Al7P3AsSb3 (Imm2)

Al7P3AsSb3 was derived from In7P3AsSb3 (Imm2; itself made from InSb by substitution) by replacing In by Al.

Structure relaxed by PBEsol in the program VASP. Also run on that structure: r2SCAN (VASP). Relaxed separately: the machine-learned potential PET-OMAD-S.

Computing times, on virtual CPUs of a shared Intel Xeon server
Method | k-points | One run
PBEsol (VASP) | 9×9×9 | 3.6 min on 4 CPUs
r2SCAN (VASP) | 9×9×9 | 6.6 min on 4 CPUs
OFR2 (VASP) | 9×9×9 | 3.8 min on 4 CPUs
PET-OMAD-S | n/a | under 1 s on 1 CPU
One run is the wall time to compute the 14-atom cell from scratch, at fixed geometry with those k-points, plus any analysis of its bands, orbitals and charges, which differs between methods.

A machine-learned potential finds that this structure, once disturbed, distorts and gains at least 24 meV per atom. The formation energy's elemental references include orthorhombic P. The density of states is a broadened average over interpolated bands, and can be 20% or more from the value at the Fermi level itself.

data_Al7P3AsSb3
_symmetry_space_group_name_H-M 'Imm2'
_symmetry_Int_Tables_number 44
_cell_length_a 3.692
_cell_length_b 5.313
_cell_length_c 27.485
_cell_angle_alpha 90
_cell_angle_beta 90
_cell_angle_gamma 90
loop_
_atom_site_label
_atom_site_fract_x
_atom_site_fract_y
_atom_site_fract_z
P1 0 0.5 0.1508
P2 0 0.5 0.2869
P3 0 0.5 0.4234
As1 0.5 0 0.0637
Al1 0 0 0.9824
Al2 0 0 0.5938
Al3 0 0 0.1268
Al4 0 0 0.7246
Al5 0 0 0.2828
Al6 0 0 0.852
Al7 0 0 0.4353
Sb1 0 0.5 0.0123
Sb2 0.5 0 0.2057
Sb3 0.5 0 0.3595

Formation energy (eV/atom): PBEsol gives −0.118, PET-OMAD-S gives −0.129
Volume per atom (Å³): PBEsol gives 19.25, PET-OMAD-S gives 19.08
Density of states within 0.4 eV of E_F (states/eV per atom): PBEsol gives 0.36, r2SCAN gives 0.31

It has no band gap in PBEsol.

At 0 K, PET-OMAD-S finds it unstable, with imaginary vibration at the zone centre (down to 80i cm⁻¹).